Relaxed structures: ZnGeN2

Films of ZnGeN2 with (010) faces were cut to different thicknesses. Each has the bulk's composition, and bare surfaces. Indices refer to the conventional cell of the ordered crystal (P21/c). The in-plane lattice was held at the bulk's, and all atoms relaxed.

The (010) surface of ZnGeN2 (P21/c), 6.4 Å film, relaxed in PBEsol (VASP):
16
Lattice="5.471 0.0004 0 -0.1112 5.4768 0 0 0 17.8148" pbc="T T F"
N 2.322 0.939 6.463
N 0.504 3.823 6.691
Zn 0.708 1.917 6.779
Ge 2.055 4.728 6.876
Zn 3.29 1.821 7.904
N 3.232 3.823 7.945
Ge 4.916 4.571 7.999
N 5.05 0.983 8.118
N 0.31 4.494 9.697
Ge 0.444 0.906 9.816
N 2.127 1.654 9.869
Zn 2.07 3.656 9.911
Ge 3.305 0.749 10.939
Zn 4.651 3.56 11.036
N 4.856 1.654 11.124
N 3.037 4.538 11.352

The (010) surface of ZnGeN2 (P21/c), 9.6 Å film, relaxed in PBEsol (VASP):
24
Lattice="5.471 0.0004 0 -0.1112 5.4768 0 0 0 21.0019" pbc="T T F"
N 2.304 0.923 6.455
N 0.479 3.802 6.702
Zn 0.682 1.894 6.776
Ge 2.033 4.71 6.855
N 3.209 3.805 7.945
Zn 3.235 1.759 7.966
Ge 4.896 4.549 8.017
N 5.024 0.969 8.125
N 0.309 4.484 9.699
Ge 0.427 0.904 9.801
N 2.14 1.617 9.822
Zn 2.116 3.652 9.772
Ge 3.163 0.904 11.201
N 4.875 1.617 11.18
Zn 4.851 3.653 11.23
N 3.044 4.484 11.303
N 2.289 0.968 12.877
Zn 0.499 1.758 13.036
Ge 2.16 4.549 12.985
N 0.473 3.805 13.057
Ge 4.768 4.711 14.147
Zn 3.417 1.894 14.226
N 3.215 3.802 14.3
N 5.039 0.923 14.547

The (010) surface of ZnGeN2 (P21/c), 12.7 Å film, relaxed in PBEsol (VASP):
32
Lattice="5.471 0.0004 0 -0.1112 5.4768 0 0 0 24.1891" pbc="T T F"
N 2.323 0.94 6.46
N 0.497 3.82 6.698
Zn 0.701 1.912 6.772
Ge 2.049 4.728 6.863
N 3.226 3.822 7.949
Zn 3.255 1.777 7.969
Ge 4.913 4.564 8.015
N 5.043 0.986 8.121
N 0.33 4.499 9.691
Ge 0.449 0.917 9.792
N 2.161 1.63 9.83
Zn 2.136 3.665 9.779
Ge 3.181 0.921 11.214
N 4.889 1.635 11.166
Zn 4.883 3.702 11.25
N 3.065 4.496 11.312
N 2.295 0.981 12.877
Zn 0.477 1.775 12.939
N 0.471 3.842 13.023
Ge 2.179 4.556 12.975
Zn 3.224 1.812 14.41
N 3.199 3.847 14.359
Ge 4.911 4.561 14.397
N 5.03 0.979 14.498
N 0.316 4.491 16.068
Ge 0.447 0.913 16.174
N 2.134 1.655 16.24
Zn 2.105 3.7 16.22
Ge 3.311 0.749 17.326
Zn 4.659 3.565 17.417
N 4.863 1.658 17.491
N 3.037 4.537 17.729
